Relaxed structures: BaSrAl7Ge

Biaxial strain was applied to BaSrAl7Ge in the (001) plane. Positive strain is tensile. Indices refer to the conventional cell of the ordered crystal (P4mm). The atoms and the rest of the lattice relaxed, so that the only stress is the imposed one.

BaSrAl7Ge (P4mm), +1% biaxial strain in the (001) plane, relaxed in PBE (GPAW):
{"group": "P4mm", "cell": {"a": 4.617, "c": 10.932}, "sites": [["Al", "1a", 0, 0, 0.3781], ["Al", "1a", 0, 0, 0.6268], ["Al", "1b", 0.5, 0.5, 0.1162], ["Al", "2c", 0, 0.5, 0.245], ["Al", "2c", 0, 0.5, 0.7544], ["Ba", "1b", 0.5, 0.5, 0.4989], ["Ge", "1b", 0.5, 0.5, 0.8815], ["Sr", "1a", 0, 0, 0.9998]]}

BaSrAl7Ge (P4mm), +2% biaxial strain in the (001) plane, relaxed in PBE (GPAW):
{"group": "P4mm", "cell": {"a": 4.663, "c": 10.854}, "sites": [["Al", "1a", 0, 0, 0.3777], ["Al", "1a", 0, 0, 0.6275], ["Al", "1b", 0.5, 0.5, 0.1165], ["Al", "2c", 0, 0.5, 0.2449], ["Al", "2c", 0, 0.5, 0.7546], ["Ba", "1b", 0.5, 0.5, 0.4992], ["Ge", "1b", 0.5, 0.5, 0.8802], ["Sr", "1a", 0, 0, 0.9999]]}

BaSrAl7Ge (P4mm), +3% biaxial strain in the (001) plane, relaxed in PBE (GPAW):
{"group": "P4mm", "cell": {"a": 4.709, "c": 10.771}, "sites": [["Al", "1a", 0, 0, 0.3772], ["Al", "1a", 0, 0, 0.6284], ["Al", "1b", 0.5, 0.5, 0.1168], ["Al", "2c", 0, 0.5, 0.2448], ["Al", "2c", 0, 0.5, 0.7548], ["Ba", "1b", 0.5, 0.5, 0.4996], ["Ge", "1b", 0.5, 0.5, 0.8788], ["Sr", "1a", 0, 0, 0.0001]]}

BaSrAl7Ge (P4mm), +3% biaxial strain in the (001) plane, other dimensions held, relaxed in PBE (GPAW):
{"group": "P4mm", "cell": {"a": 4.709, "c": 11.008}, "sites": [["Al", "1a", 0, 0, 0.3773], ["Al", "1a", 0, 0, 0.628], ["Al", "1b", 0.5, 0.5, 0.1166], ["Al", "2c", 0, 0.5, 0.2447], ["Al", "2c", 0, 0.5, 0.7547], ["Ba", "1b", 0.5, 0.5, 0.4991], ["Ge", "1b", 0.5, 0.5, 0.8803], ["Sr", "1a", 0, 0, 0.9999]]}
